Relaxed structures: ZrH2

In ZrH2, every Zr atom was replaced by Ti, La or Hf. Each began in the structure of ZrH2, and the atoms and the lattice relaxed within its symmetry.

TiH2 (Fm-3m), held on the lattice of ZrH2, relaxed in PBEsol (VASP):
{"group": "Fm-3m", "cell": {"a": 4.763}, "sites": [["H", "8c", 0.25, 0.25, 0.25], ["Ti", "4a", 0, 0, 0]]}
